Relaxed structures: Cu2ZnGeS2Se2

Films of Cu2ZnGeS2Se2 were cut with (010) or (110) faces. Each has the bulk's composition, and bare surfaces. Indices refer to the conventional cell of the ordered crystal (Pmn21). The in-plane lattice was held at the bulk's, and all atoms relaxed.

Cu2ZnGeS2Se2 (Pmn21), relaxed in PBEsol (GPAW):
{"group": "Pmn2_1", "cell": {"a": 7.652, "b": 6.602, "c": 6.278}, "sites": [["Cu", "4b", 0.2489, 0.8105, 0.9991], ["Ge", "2a", 0, 0.3388, 0.0102], ["S", "2a", 0, 0.322, 0.3738], ["S", "2a", 0, 0.661, 0.8859], ["Se", "4b", 0.2496, 0.1598, 0.8787], ["Zn", "2a", 0, 0.6459, 0.5145]]}

Cu2ZnGeS2Se2 (Pmn21), relaxed in WC (SIESTA):
{"group": "Pmn2_1", "cell": {"a": 7.734, "b": 6.65, "c": 6.327}, "sites": [["Cu", "4b", 0.2489, 0.8062, 0.9974], ["Ge", "2a", 0, 0.3407, 0.011], ["S", "2a", 0, 0.3186, 0.3746], ["S", "2a", 0, 0.6634, 0.8866], ["Se", "4b", 0.2497, 0.1604, 0.8791], ["Zn", "2a", 0, 0.6424, 0.5149]]}

The (010) surface of Cu2ZnGeS2Se2 (Pmn21), 13.2 Å film, relaxed in r2SCAN (VASP):
32
Lattice="6.3069 0 0 0 7.6759 0 0 0 24.0629" pbc="T T F"
Se 5.567 1.901 6.372
Se 5.567 5.775 6.372
Cu 3.35 1.914 7.121
Cu 3.35 5.762 7.121
S 2.301 0 7.485
Ge 0.004 0 7.575
S 2.377 3.838 7.701
Zn 6.282 3.838 7.708
Zn 3.23 0 9.657
S 5.576 0 9.721
Ge 3.196 3.838 9.816
S 5.464 3.838 9.893
Cu 6.283 1.901 10.75
Cu 6.283 5.775 10.75
Se 2.374 1.925 10.969
Se 2.374 5.751 10.969
Se 5.528 1.913 13.094
Se 5.528 5.763 13.094
Cu 3.129 1.937 13.313
Cu 3.129 5.739 13.313
Ge 0.043 0 14.247
S 2.31 0 14.17
S 2.423 3.838 14.342
Zn 0.076 3.838 14.406
Zn 3.129 0 16.355
S 5.53 0 16.362
Ge 3.157 3.838 16.488
S 5.455 3.838 16.578
Cu 0.196 1.924 16.942
Cu 0.196 5.752 16.942
Se 2.414 1.937 17.691
Se 2.414 5.739 17.691

The (010) surface of Cu2ZnGeS2Se2 (Pmn21), 13.2 Å film, relaxed in PBEsol (GPAW):
32
Lattice="6.2777 0 0 0 7.6516 0 0 0 24.0629" pbc="T T F"
Se 5.541 1.903 6.4
Se 5.541 5.749 6.4
Cu 3.347 1.913 7.174
Cu 3.347 5.739 7.174
S 2.305 0 7.494
Ge 6.277 0 7.621
S 2.355 3.826 7.704
Zn 6.255 3.826 7.734
Zn 3.213 0 9.654
S 5.544 0 9.775
Ge 3.177 3.826 9.829
S 5.459 3.826 9.913
Cu 6.247 1.9 10.771
Cu 6.247 5.751 10.771
Se 2.353 1.901 10.982
Se 2.353 5.751 10.982
Se 5.491 1.925 13.081
Se 5.491 5.726 13.081
Cu 3.108 1.925 13.292
Cu 3.108 5.726 13.292
Ge 0.038 0 14.234
S 2.32 0 14.15
S 2.405 3.826 14.288
Zn 0.075 3.826 14.409
Zn 3.116 0 16.329
S 5.494 0 16.359
Ge 3.138 3.826 16.442
S 5.444 3.826 16.569
Cu 0.208 1.913 16.889
Cu 0.208 5.739 16.889
Se 2.402 1.923 17.663
Se 2.402 5.728 17.663

The (010) surface of Cu2ZnGeS2Se2 (Pmn21), 13.2 Å film, relaxed in WC (SIESTA):
32
Lattice="6.3267 0 0 0 7.7336 0 0 0 24.0629" pbc="T T F"
Se 5.595 1.921 6.345
Se 5.595 5.812 6.345
Cu 3.378 1.936 7.184
Cu 3.378 5.797 7.184
S 2.337 0 7.426
Ge 0.012 0 7.597
S 2.375 3.867 7.67
Zn 6.287 3.867 7.728
Zn 3.236 0 9.61
S 5.589 0 9.765
Ge 3.195 3.867 9.812
S 5.497 3.867 9.921
Cu 6.282 1.921 10.727
Cu 6.282 5.813 10.727
Se 2.369 1.914 10.976
Se 2.369 5.819 10.976
Se 5.532 1.952 13.087
Se 5.532 5.781 13.087
Cu 3.119 1.946 13.336
Cu 3.119 5.787 13.336
S 2.333 0 14.142
Ge 0.032 0 14.251
S 2.425 3.867 14.298
Zn 0.073 3.867 14.453
Zn 3.123 0 16.335
S 5.539 0 16.393
Ge 3.175 3.867 16.466
S 5.5 3.867 16.637
Cu 0.215 1.93 16.879
Cu 0.215 5.803 16.879
Se 2.431 1.946 17.718
Se 2.431 5.788 17.718

The (110) surface of Cu2ZnGeS2Se2 (Pmn21), 10.0 Å film, relaxed in r2SCAN (VASP):
32
Lattice="10.1522 0 0 0 6.3069 0 0 0 22.0847" pbc="T T F"
S 8.759 2.427 6.485
Se 6.379 5.523 6.845
Zn 8.497 0.274 7.143
Cu 6.916 3.286 7.403
Se 2.2 2.471 7.515
Ge 0.042 3.15 8.064
S 0.086 5.451 8.052
Cu 1.968 0.292 8.246
S 5.631 2.279 8.893
Ge 5.755 0.006 9
Se 3.596 5.426 9.443
Cu 3.506 2.966 9.457
Cu 9.341 6.289 9.983
Se 9.447 2.377 10.217
Zn 7.122 3.198 10.447
S 7.227 5.547 10.54
S 2.846 2.394 11.544
Zn 2.951 0.044 11.638
Se 0.626 5.53 11.867
Cu 0.732 3.136 12.102
Se 6.477 2.272 12.641
Cu 6.567 6.119 12.628
Ge 4.318 3.16 13.085
S 4.442 5.433 13.191
Cu 8.105 3.446 13.838
S 9.987 2.298 14.033
Ge 10.031 6.303 14.021
Se 7.872 5.624 14.57
Cu 3.157 0.133 14.682
Zn 1.575 3.427 14.942
Se 3.694 2.37 15.24
S 1.314 5.581 15.6

The (110) surface of Cu2ZnGeS2Se2 (Pmn21), 10.0 Å film, relaxed in PBEsol (GPAW):
32
Lattice="10.1064 0 0 0 6.2777 0 0 0 22.0847" pbc="T T F"
S 8.718 2.414 6.505
Se 6.358 5.491 6.867
Zn 8.45 0.288 7.223
Se 2.217 2.466 7.512
Cu 6.907 3.28 7.452
S 0.119 5.44 8.048
Ge 0.052 3.135 8.092
Cu 1.982 0.313 8.289
S 5.59 2.282 8.904
Ge 5.731 6.277 9.026
Cu 3.478 2.932 9.47
Se 3.57 5.375 9.474
Cu 9.311 6.263 9.958
Se 9.414 2.356 10.25
Zn 7.099 3.18 10.433
S 7.233 5.512 10.554
S 2.795 2.373 11.531
Zn 2.928 0.041 11.652
Se 0.613 5.495 11.834
Cu 0.717 3.125 12.127
Se 6.458 2.236 12.61
Cu 6.549 6.07 12.615
Ge 4.297 3.138 13.058
S 4.438 5.42 13.18
Cu 8.045 3.452 13.795
S 9.908 2.302 14.037
Ge 9.975 6.274 13.993
Cu 3.12 0.141 14.632
Se 7.81 5.605 14.572
Zn 1.577 3.427 14.862
Se 3.669 2.352 15.218
S 1.31 5.553 15.58

The (110) surface of Cu2ZnGeS2Se2 (Pmn21), 10.0 Å film, relaxed in WC (SIESTA):
32
Lattice="10.1997 0 0 0 6.3267 0 0 0 22.0847" pbc="T T F"
S 8.793 2.47 6.463
Se 6.418 5.549 6.827
Zn 8.524 0.341 7.257
Se 2.226 2.489 7.444
Cu 6.976 3.3 7.461
S 0.168 5.512 7.984
Ge 0.049 3.194 8.064
Cu 2.012 0.361 8.401
S 5.604 2.296 8.871
Ge 5.79 6.324 9.02
Cu 3.457 2.833 9.478
Se 3.626 5.364 9.49
Cu 9.418 6.303 9.902
Se 9.498 2.378 10.244
Zn 7.138 3.191 10.413
S 7.343 5.544 10.526
S 2.777 2.381 11.559
Zn 2.982 0.027 11.671
Se 0.622 5.541 11.841
Cu 0.702 3.139 12.183
Se 6.494 2.201 12.594
Cu 6.663 5.996 12.607
Ge 4.33 3.16 13.065
S 4.516 5.459 13.214
Cu 8.108 3.525 13.684
Ge 10.071 0.03 14.02
S 9.952 2.349 14.101
Cu 3.144 0.136 14.624
Se 7.893 5.652 14.64
Zn 1.596 3.504 14.828
Se 3.702 2.386 15.257
S 1.327 5.634 15.622
